Magnetic moments of LaY3Ni4Si4 (P4mm)

The starting structure is that of LaY3Mn4Si4 (P4mm), with Mn replaced by Ni.

Method
VASP relaxed the atoms and the lattice in PBE, with PBE PAW potentials (Si, Ni_pv, Y_sv, La), a 520 eV cutoff, Gaussian smearing of 0.1 eV and 7×7×2 k-points along the computed cell's own vectors. The spins are collinear and spin–orbit coupling is left out, so no moment has an orbital part. An atom's moment is the part within a sphere round it, so the atoms' moments needn't add up to the cell's.

Computing times, on virtual CPUs of a shared server
Method | k-points | Work | Runs | Total CPU time
PBE (VASP) | 7×7×2 | 1 cell of 12 atoms, relaxed | 6 | 5.5 h
A total includes any relaxation, mostly from another method's geometry, and further runs for band edges, spin states, other properties or references, whose cells and meshes can differ.

The PBE formation energy is against the pure elements, each relaxed by the same method, and has no fitted corrections. In a test on known compounds, such values lay typically 0.05 eV per atom from measured enthalpies, and over 0.18 in one case of ten. It doesn't show whether the crystal is stable against other compounds.

Structure
The crystal is tetragonal, P4mm (No. 99), with a = 4.081 Å, c = 13.247 Å. These and the sites are of the conventional cell, and the computed one has 12 atoms.

Element | Site | Position | Spin moment in PBE (μB)
Si | 1b | 1/2, 1/2, 0.4121 | 0.00
Si | 1b | 1/2, 1/2, 0.8984 | 0.00
Si | 1a | 0, 0, 0.0805 | 0.00
Si | 1a | 0, 0, 0.5998 | 0.00
Ni | 2c | 0, 1/2, 0.9923 | 0.01
Ni | 2c | 0, 1/2, 0.5057 | 0.00
Y | 1b | 1/2, 1/2, 0.6598 | 0.02
Y | 1a | 0, 0, 0.3538 | 0.00
Y | 1a | 0, 0, 0.8366 | 0.02
La | 1b | 1/2, 1/2, 0.1633 | 0.00

Results
Net spin moment of the 12-atom cell: PBE gives 0.10 μB
Formation energy: PBE gives −0.767 eV/atom
Volume: PBE gives 18.38 Å³ per atom

In PBE the state given has no atom with a moment of 0.1 μB or more, and no gap or one of under 0.1 eV. Its spins started with sizes of 1.5 μB on Ni. The crystal was first relaxed from a start with parallel spins, and two other patterns of signs were then tried at that geometry. Both ended with much the same moments as the first. An order that wasn't tried may lie lower. The relaxation kept the symmetry of the atoms and their starting spins. Any distortions of under 0.02 Å were then averaged out.